Relaxed structures: IrSbS

Films of IrSbS were cut with (010), (100) or (110) faces. Each has the bulk's composition, and bare surfaces. Indices refer to the conventional cell of the ordered crystal (Pmn21). The in-plane lattice was held at the bulk's, and all atoms relaxed.

The (010) surface of IrSbS (Pmn21), 9.8 Å film, relaxed in LDA (VASP):
12
Lattice="6.008 0 0 0 3.8375 0 0 0 22.412" pbc="T T F"
Sb 3.782 0 6.566
Ir 5.917 0 7.973
S 2.212 0 8.541
S 5.238 1.919 8.916
Ir 3.028 1.919 9.867
Sb 0.757 1.919 11.02
Sb 3.761 0 11.392
Ir 0.024 0 12.545
S 2.234 0 13.496
S 5.216 1.919 13.871
Ir 2.913 1.919 14.439
Sb 0.778 1.919 15.846

The (100) surface of IrSbS (Pmn21), 11.5 Å film, relaxed in LDA (VASP):
18
Lattice="4.8896 0 0 0 6.008 0 0 0 22.5937" pbc="T T F"
Sb 4.697 3.843 6.409
S 2.728 2.207 6.523
Ir 3.431 0.027 6.809
Ir 1.37 3.009 8.388
Sb 0.223 0.751 8.481
S 2.249 5.17 8.469
S 2.675 2.201 10.342
Sb 4.702 3.711 10.304
Ir 3.536 5.978 10.367
Ir 1.353 2.974 12.227
Sb 0.188 0.707 12.29
S 2.215 5.205 12.251
S 2.64 2.166 14.125
Sb 4.666 3.755 14.113
Ir 3.519 0.005 14.205
Ir 1.458 3.031 15.785
S 2.162 5.211 16.07
Sb 0.192 0.839 16.185

The (110) surface of IrSbS (Pmn21), 12.1 Å film, relaxed in LDA (VASP):
24
Lattice="6.008 0 0 0 6.2156 0 0 0 23.3391" pbc="T T F"
Sb 3.764 3.823 6.474
S 5.189 0.712 6.76
Ir 3.06 1.478 7.229
Ir 5.927 4.859 7.409
Sb 0.748 2.43 7.718
S 2.218 5.488 7.699
S 5.217 4.688 9.542
Sb 3.755 1.614 9.598
Ir 3.01 5.437 10.083
Ir 0.012 2.545 10.241
Sb 0.738 0.142 10.785
S 2.225 3.241 10.763
S 5.229 2.376 12.576
Sb 3.742 5.474 12.555
Ir 3.016 3.071 13.098
Ir 0.006 0.179 13.256
Sb 0.751 4.003 13.741
S 2.213 0.928 13.797
S 5.222 0.128 15.64
Sb 3.752 3.186 15.621
Ir 2.923 0.757 15.93
Ir 0.056 4.138 16.11
S 2.185 4.904 16.579
Sb 0.76 1.794 16.865
